Relaxed structures: LaZnSi2

A uniaxial stress strained LaZnSi2 along [100]. Positive strain is tensile. Indices refer to the conventional cell of the ordered crystal (P21/m). The atoms and the rest of the lattice relaxed, so that the only stress is the imposed one.

LaZnSi2 (P21/m), relaxed in r2SCAN (VASP):
{"group": "P2_1/m", "cell": {"a": 4.443, "b": 4.282, "c": 8.694, "beta": 104.78}, "sites": [["La", "2e", 0.1025, 0.25, 0.2059], ["Si", "2e", 0.2465, 0.75, 0.4961], ["Si", "2e", 0.4688, 0.25, 0.9361], ["Zn", "2e", 0.3257, 0.25, 0.6483]]}

LaZnSi2 (P21/m), relaxed in BEEF-vdW (VASP):
{"group": "P2_1/m", "cell": {"a": 4.433, "b": 4.303, "c": 8.756, "beta": 104.63}, "sites": [["La", "2e", 0.102, 0.25, 0.2054], ["Si", "2e", 0.2469, 0.75, 0.4968], ["Si", "2e", 0.4694, 0.25, 0.9375], ["Zn", "2e", 0.3268, 0.25, 0.6506]]}

LaZnSi2 (P21/m), -0.75% uniaxial strain along [100], relaxed in r2SCAN (VASP):
{"group": "P2_1/m", "cell": {"a": 4.409, "b": 4.289, "c": 8.713, "beta": 104.63}, "sites": [["La", "2e", 0.1023, 0.25, 0.2056], ["Si", "2e", 0.2469, 0.75, 0.4969], ["Si", "2e", 0.4687, 0.25, 0.9362], ["Zn", "2e", 0.3259, 0.25, 0.6488]]}

LaZnSi2 (P21/m), -0.75% uniaxial strain along [100], relaxed in PBEsol (VASP):
{"group": "P2_1/m", "cell": {"a": 4.3, "b": 4.264, "c": 8.676, "beta": 104.33}, "sites": [["La", "2e", 0.1024, 0.25, 0.2056], ["Si", "2e", 0.2484, 0.75, 0.4986], ["Si", "2e", 0.4683, 0.25, 0.9364], ["Zn", "2e", 0.3263, 0.25, 0.651]]}

LaZnSi2 (P21/m), -0.75% uniaxial strain along [100], relaxed in BEEF-vdW (VASP):
{"group": "P2_1/m", "cell": {"a": 4.4, "b": 4.312, "c": 8.769, "beta": 104.5}, "sites": [["La", "2e", 0.1019, 0.25, 0.2053], ["Si", "2e", 0.2471, 0.75, 0.4977], ["Si", "2e", 0.4693, 0.25, 0.9376], ["Zn", "2e", 0.3273, 0.25, 0.6511]]}

LaZnSi2 (P21/m), +0.75% uniaxial strain along [100], relaxed in r2SCAN (VASP):
{"group": "P2_1/m", "cell": {"a": 4.476, "b": 4.273, "c": 8.685, "beta": 104.91}, "sites": [["La", "2e", 0.1028, 0.25, 0.2061], ["Si", "2e", 0.2464, 0.75, 0.4954], ["Si", "2e", 0.4689, 0.25, 0.936], ["Zn", "2e", 0.3252, 0.25, 0.648]]}

LaZnSi2 (P21/m), +0.75% uniaxial strain along [100], relaxed in PBEsol (VASP):
{"group": "P2_1/m", "cell": {"a": 4.365, "b": 4.247, "c": 8.65, "beta": 104.6}, "sites": [["La", "2e", 0.1024, 0.25, 0.2055], ["Si", "2e", 0.2476, 0.75, 0.4969], ["Si", "2e", 0.4684, 0.25, 0.936], ["Zn", "2e", 0.3257, 0.25, 0.65]]}

LaZnSi2 (P21/m), +0.75% uniaxial strain along [100], relaxed in BEEF-vdW (VASP):
{"group": "P2_1/m", "cell": {"a": 4.467, "b": 4.293, "c": 8.741, "beta": 104.77}, "sites": [["La", "2e", 0.1022, 0.25, 0.2056], ["Si", "2e", 0.2467, 0.75, 0.4958], ["Si", "2e", 0.4695, 0.25, 0.9373], ["Zn", "2e", 0.3261, 0.25, 0.65]]}

LaZnSi2 (P21/m), +1.5% uniaxial strain along [100], relaxed in r2SCAN (VASP):
{"group": "P2_1/m", "cell": {"a": 4.509, "b": 4.265, "c": 8.674, "beta": 105.05}, "sites": [["La", "2e", 0.1029, 0.25, 0.2061], ["Si", "2e", 0.2466, 0.75, 0.4947], ["Si", "2e", 0.469, 0.25, 0.9358], ["Zn", "2e", 0.3243, 0.25, 0.6475]]}

LaZnSi2 (P21/m), +1.5% uniaxial strain along [100], relaxed in PBEsol (VASP):
{"group": "P2_1/m", "cell": {"a": 4.398, "b": 4.236, "c": 8.639, "beta": 104.73}, "sites": [["La", "2e", 0.1025, 0.25, 0.2055], ["Si", "2e", 0.2472, 0.75, 0.4959], ["Si", "2e", 0.4684, 0.25, 0.9358], ["Zn", "2e", 0.3252, 0.25, 0.6495]]}

LaZnSi2 (P21/m), +1.5% uniaxial strain along [100], other dimensions held, relaxed in r2SCAN (VASP):
{"group": "P2_1/m", "cell": {"a": 4.509, "b": 4.28, "c": 8.707, "beta": 105.01}, "sites": [["La", "2e", 0.103, 0.25, 0.2061], ["Si", "2e", 0.2482, 0.75, 0.495], ["Si", "2e", 0.4669, 0.25, 0.9359], ["Zn", "2e", 0.3233, 0.25, 0.6476]]}

LaZnSi2 (P21/m), +1.5% uniaxial strain along [100], other dimensions held, relaxed in PBEsol (VASP):
{"group": "P2_1/m", "cell": {"a": 4.398, "b": 4.256, "c": 8.671, "beta": 104.67}, "sites": [["La", "2e", 0.1025, 0.25, 0.2055], ["Si", "2e", 0.2474, 0.75, 0.4964], ["Si", "2e", 0.4684, 0.25, 0.936], ["Zn", "2e", 0.3254, 0.25, 0.6496]]}
